Relaxed structures: HfTaTiO6

In HfTaTiO6, every Ti atom was replaced by Si, Ge or Sn. Each began in the structure of HfTaTiO6, and the atoms and the lattice relaxed within its symmetry.

HfTaTiO6 (Imm2), spin-polarized, unstable to distortion according to a learned potential, relaxed in r2SCAN (VASP):
{"group": "Imm2", "cell": {"a": 3.519, "b": 4.96, "c": 10.47}, "sites": [["Hf", "2a", 0, 0, 0.6638], ["O", "4d", 0, 0.2469, 0.4948], ["O", "4d", 0, 0.2471, 0.1706], ["O", "4d", 0, 0.2596, 0.8331], ["Ta", "2a", 0, 0, 0.3372], ["Ti", "2a", 0, 0, 0.0021]]}

HfTaSiO6 (Imm2), unstable to distortion according to a learned potential, relaxed in PBEsol (VASP):
{"group": "Imm2", "cell": {"a": 3.554, "b": 4.877, "c": 9.987}, "sites": [["Hf", "2a", 0, 0, 0.6635], ["O", "4d", 0, 0.2412, 0.1575], ["O", "4d", 0, 0.2506, 0.8432], ["O", "4d", 0, 0.2634, 0.4961], ["Si", "2a", 0, 0, 0.0034], ["Ta", "2a", 0, 0, 0.3395]]}

HfTaGeO6 (Imm2), unstable to distortion according to a learned potential, relaxed in PBEsol (VASP):
{"group": "Imm2", "cell": {"a": 3.511, "b": 4.978, "c": 10.468}, "sites": [["Ge", "2a", 0, 0, 0.0028], ["Hf", "2a", 0, 0, 0.6647], ["O", "4d", 0, 0.2451, 0.4953], ["O", "4d", 0, 0.247, 0.1685], ["O", "4d", 0, 0.2596, 0.8333], ["Ta", "2a", 0, 0, 0.3381]]}

HfTaSnO6 (Imm2), unstable to distortion according to a learned potential, relaxed in PBEsol (VASP):
{"group": "Imm2", "cell": {"a": 3.56, "b": 5.087, "c": 10.642}, "sites": [["Hf", "2a", 0, 0, 0.6668], ["O", "4d", 0, 0.2353, 0.4955], ["O", "4d", 0, 0.2524, 0.1733], ["O", "4d", 0, 0.2634, 0.8302], ["Sn", "2a", 0, 0, 0.0002], ["Ta", "2a", 0, 0, 0.3349]]}

HfTaSiO6 (Imm2), held on the lattice of HfTaTiO6, relaxed in r2SCAN (VASP):
{"group": "Imm2", "cell": {"a": 3.519, "b": 4.96, "c": 10.471}, "sites": [["Hf", "2a", 0, 0, 0.667], ["O", "4d", 0, 0.2398, 0.1561], ["O", "4d", 0, 0.2546, 0.4951], ["O", "4d", 0, 0.2602, 0.8286], ["Si", "2a", 0, 0, 0.0266], ["Ta", "2a", 0, 0, 0.3469]]}

HfTaSiO6 (Imm2), held on the lattice of HfTaTiO6, relaxed in PBEsol (VASP):
{"group": "Imm2", "cell": {"a": 3.504, "b": 4.931, "c": 10.435}, "sites": [["Hf", "2a", 0, 0, 0.6654], ["O", "4d", 0, 0.2392, 0.1575], ["O", "4d", 0, 0.2556, 0.8335], ["O", "4d", 0, 0.2562, 0.4954], ["Si", "2a", 0, 0, 0.0177], ["Ta", "2a", 0, 0, 0.344]]}
